Relaxed structures: YScInN3

In YScInN3, every In atom was replaced by Al or Ga. Each began in the structure of YScInN3, and the atoms and the lattice relaxed within its symmetry.

YScGaN3 (I4mm), unstable to distortion according to a learned potential, relaxed in PBE (VASP):
{"group": "I4mm", "cell": {"a": 3.242, "c": 14.23}, "sites": [["Ga", "2a", 0, 0, 0.0175], ["N", "2a", 0, 0, 0.1571], ["N", "2a", 0, 0, 0.5039], ["N", "2a", 0, 0, 0.8166], ["Sc", "2a", 0, 0, 0.665], ["Y", "2a", 0, 0, 0.3398]]}

YScGaN3 (I4mm), held on the lattice of YScInN3, relaxed in PBE (VASP):
{"group": "I4mm", "cell": {"a": 3.344, "c": 14.17}, "sites": [["Ga", "2a", 0, 0, 0.0167], ["N", "2a", 0, 0, 0.1574], ["N", "2a", 0, 0, 0.5045], ["N", "2a", 0, 0, 0.8186], ["Sc", "2a", 0, 0, 0.664], ["Y", "2a", 0, 0, 0.3388]]}
